Relaxed structures: Ru2Ni3Cu2

Films of Ru2Ni3Cu2 with (11-20) faces were cut to different thicknesses. Each has the bulk's composition, and bare surfaces. Indices refer to the conventional cell of the ordered crystal (R-3m). The in-plane lattice was held at the bulk's, and all atoms relaxed.

The (11-20) surface of Ru2Ni3Cu2 (R-3m), 3.9 Å film, spin-polarized, relaxed in r2SCAN:
21
Lattice="14.4535 0.0001 0 -0.465 4.4662 0 0 0 15.5805" pbc="T T F"
Ru 13.319 0.615 6.565
Cu 11.035 1.958 6.577
Cu 2.954 2.509 6.577
Ru 0.669 3.852 6.565
Ni 7.227 0 6.677
Ni 5.142 1.234 6.672
Ni 8.846 3.232 6.672
Cu 3.218 0.281 7.79
Ni 9.11 1.015 7.79
Ru 0.833 1.546 7.79
Ni 6.994 2.233 7.79
Ru 13.156 2.92 7.79
Ni 4.878 3.451 7.79
Cu 10.77 4.185 7.79
Ni 7.227 0 8.904
Ni 5.142 1.234 8.909
Ni 8.846 3.232 8.909
Ru 13.319 0.615 9.016
Cu 11.035 1.958 9.004
Cu 2.954 2.509 9.004
Ru 0.669 3.852 9.016

The (11-20) surface of Ru2Ni3Cu2 (R-3m), 3.9 Å film, spin-polarized, relaxed in PBEsol:
21
Lattice="14.3854 0 0 -0.4629 4.4454 0 0 0 15.5805" pbc="T T F"
Ru 13.264 0.616 6.573
Cu 10.985 1.946 6.578
Cu 2.937 2.499 6.578
Ru 0.659 3.829 6.573
Ni 7.193 0 6.681
Ni 5.114 1.234 6.675
Ni 8.809 3.212 6.675
Cu 3.192 0.282 7.79
Ni 9.071 1.01 7.79
Ru 0.834 1.552 7.79
Ni 6.961 2.223 7.79
Ru 13.088 2.893 7.79
Ni 4.851 3.435 7.79
Cu 10.73 4.164 7.79
Ni 7.193 0 8.899
Ni 5.114 1.234 8.906
Ni 8.809 3.212 8.906
Ru 13.264 0.616 9.007
Cu 10.985 1.946 9.003
Cu 2.937 2.499 9.003
Ru 0.659 3.829 9.007

The (11-20) surface of Ru2Ni3Cu2 (R-3m), 5.2 Å film, spin-polarized, relaxed in r2SCAN:
28
Lattice="14.4535 0.0001 0 -0.465 4.4662 0 0 0 16.8707" pbc="T T F"
Ru 13.352 0.618 6.57
Cu 11.03 1.934 6.611
Cu 2.959 2.533 6.611
Ru 0.637 3.848 6.57
Ni 7.227 0 6.717
Ni 5.135 1.258 6.737
Ni 8.854 3.208 6.737
Ru 0.877 1.565 7.709
Ru 13.111 2.902 7.709
Cu 3.197 0.289 7.753
Ni 9.102 1.002 7.794
Ni 6.994 2.233 7.799
Ni 4.887 3.464 7.794
Cu 10.792 4.177 7.753
Ni 7.227 0 9.072
Ni 5.119 1.231 9.077
Cu 11.024 1.944 9.117
Cu 2.964 2.522 9.117
Ni 8.869 3.235 9.077
Ru 13.344 0.669 9.162
Ru 0.645 3.798 9.162
Ni 9.087 0.975 10.134
Ni 4.902 3.491 10.134
Ni 6.994 2.233 10.154
Cu 3.191 0.3 10.26
Ru 0.869 1.615 10.3
Ru 13.119 2.851 10.3
Cu 10.797 4.167 10.26

The (11-20) surface of Ru2Ni3Cu2 (R-3m), 5.2 Å film, spin-polarized, relaxed in PBEsol:
28
Lattice="14.3854 0 0 -0.4629 4.4454 0 0 0 16.8707" pbc="T T F"
Ru 13.287 0.621 6.571
Cu 10.977 1.948 6.605
Cu 2.945 2.497 6.605
Ru 0.636 3.825 6.571
Ni 7.193 0 6.741
Ni 5.119 1.227 6.754
Ni 8.804 3.218 6.754
Ru 0.874 1.558 7.719
Ru 13.048 2.887 7.719
Cu 3.183 0.273 7.762
Ni 9.06 1.014 7.768
Ni 6.961 2.223 7.788
Ni 4.863 3.431 7.768
Cu 10.739 4.172 7.762
Ni 7.193 0 9.083
Ni 5.094 1.208 9.103
Cu 10.971 1.95 9.109
Cu 2.952 2.496 9.109
Ni 8.829 3.237 9.103
Ru 13.28 0.665 9.151
Ru 0.643 3.781 9.151
Ni 9.035 0.996 10.117
Ni 6.961 2.223 10.13
Ni 4.887 3.45 10.117
Cu 3.177 0.275 10.265
Ru 0.867 1.602 10.299
Ru 13.056 2.843 10.299
Cu 10.746 4.171 10.265

The (11-20) surface of Ru2Ni3Cu2 (R-3m), 6.5 Å film, spin-polarized, relaxed in r2SCAN:
35
Lattice="14.4535 0.0001 0 -0.465 4.4662 0 0 0 18.1609" pbc="T T F"
Ru 13.289 0.625 6.529
Ru 0.7 3.841 6.529
Cu 10.992 1.934 6.608
Cu 2.997 2.532 6.608
Ni 7.227 0 6.73
Ni 5.157 1.254 6.756
Ni 8.832 3.213 6.756
Ru 0.857 1.545 7.673
Ru 13.132 2.921 7.673
Cu 3.214 0.294 7.783
Ni 9.088 0.988 7.826
Ni 6.994 2.233 7.825
Ni 4.9 3.478 7.826
Cu 10.774 4.172 7.783
Ni 7.227 0 9.08
Ru 13.365 0.644 9.08
Ni 5.113 1.257 9.08
Cu 11.036 1.936 9.08
Cu 2.952 2.531 9.08
Ni 8.876 3.209 9.08
Ru 0.623 3.823 9.08
Ni 9.088 0.988 10.335
Ni 6.994 2.233 10.336
Ni 4.9 3.478 10.335
Cu 3.214 0.294 10.378
Cu 10.774 4.172 10.378
Ru 0.857 1.545 10.488
Ru 13.132 2.921 10.488
Ni 7.227 0 11.431
Ni 5.157 1.254 11.405
Ni 8.832 3.213 11.405
Ru 13.289 0.625 11.632
Cu 10.992 1.934 11.553
Cu 2.997 2.532 11.553
Ru 0.7 3.841 11.632

The (11-20) surface of Ru2Ni3Cu2 (R-3m), 6.5 Å film, spin-polarized, relaxed in PBEsol:
35
Lattice="14.3854 0 0 -0.4629 4.4454 0 0 0 18.1609" pbc="T T F"
Ru 13.223 0.624 6.539
Ru 0.699 3.822 6.539
Cu 10.946 1.939 6.609
Cu 2.977 2.506 6.609
Ni 7.193 0 6.77
Ni 5.13 1.241 6.764
Ni 8.792 3.204 6.764
Ru 0.852 1.538 7.679
Ru 13.07 2.907 7.679
Cu 3.198 0.281 7.784
Ni 9.057 0.998 7.825
Ni 6.961 2.223 7.833
Ni 4.865 3.447 7.825
Cu 10.725 4.164 7.784
Ni 7.193 0 9.08
Ru 13.296 0.644 9.08
Ni 5.091 1.232 9.08
Cu 10.986 1.94 9.08
Cu 2.936 2.505 9.08
Ni 8.831 3.213 9.08
Ru 0.627 3.802 9.08
Ni 9.057 0.998 10.336
Ni 6.961 2.223 10.328
Ni 4.865 3.447 10.336
Cu 3.198 0.281 10.377
Cu 10.725 4.164 10.377
Ru 0.852 1.538 10.482
Ru 13.07 2.907 10.482
Ni 7.193 0 11.39
Ni 5.13 1.241 11.397
Ni 8.792 3.204 11.397
Ru 13.223 0.624 11.622
Cu 10.946 1.939 11.552
Cu 2.977 2.506 11.552
Ru 0.699 3.822 11.622
